Crystal record: YVCo3B (P6/mmm)

The starting structure is that of YFeCo3B (P6/mmm), with Fe replaced by V.

Method
VASP relaxed the atoms and the lattice in PBE, with PBE PAW potentials (B, V_pv, Co, Y_sv), a 520 eV cutoff, Gaussian smearing of 0.1 eV and 6×6×4 k-points along the computed cell's own vectors. The spins are collinear and spin–orbit coupling is left out, so no moment has an orbital part. An atom's moment is the part within a sphere round it, so the atoms' moments needn't add up to the cell's.

Computing times, on virtual CPUs of a shared server
Method | k-points | Work | Runs | Total CPU time
PBE (VASP) | 6×6×4 | 1 cell of 12 atoms, relaxed | 6 | 9 h
A total includes any relaxation, mostly from another method's geometry, and further runs for band edges, spin states, other properties or references, whose cells and meshes can differ.

The PBE formation energy is against the pure elements, each relaxed by the same method, and has no fitted corrections. In a test on known compounds, such values lay typically 0.05 eV per atom from measured enthalpies, and over 0.18 in one case of ten. It doesn't show whether the crystal is stable against other compounds.

Results
Net spin moment of the 12-atom cell: PBE gives 0.00 μB
Formation energy: PBE gives −0.360 eV/atom
Volume: PBE gives 12.62 Å³ per atom

In PBE the state given has no atom with a moment of 0.1 μB or more, and no gap or one of under 0.1 eV. Its spins started with sizes of 2.5 μB on V and 2.5 μB on Co. The crystal was first relaxed from a start with parallel spins, and two other patterns of signs were then tried at that geometry. Both ended with much the same moments as the first. An order that wasn't tried may lie lower. The relaxation kept the symmetry of the atoms and their starting spins. Any distortions of under 0.02 Å were then averaged out.

Structure
The crystal is hexagonal (P6/mmm). Its 12-atom cell in fractional coordinates:
a, b, c = 5.111, 5.111, 6.693 Å; α, β, γ = 90°, 90°, 120°
B 0.6667 0.3333 0.5
B 0.3333 0.6667 0.5
V 0.6667 0.3333 0
V 0.3333 0.6667 0
Co 0.5 0.5 0.7128
Co 0.5 0 0.7128
Co 0 0.5 0.7128
Co 0.5 0.5 0.2872
Co 0.5 0 0.2872
Co 0 0.5 0.2872
Y 0 0 0
Y 0 0 0.5

Spin moments in μB, in the same order of atoms:
PBE: 0.00 0.00 0.00 0.00 0.00 0.00 0.00 0.00 0.00 0.00 0.00 0.00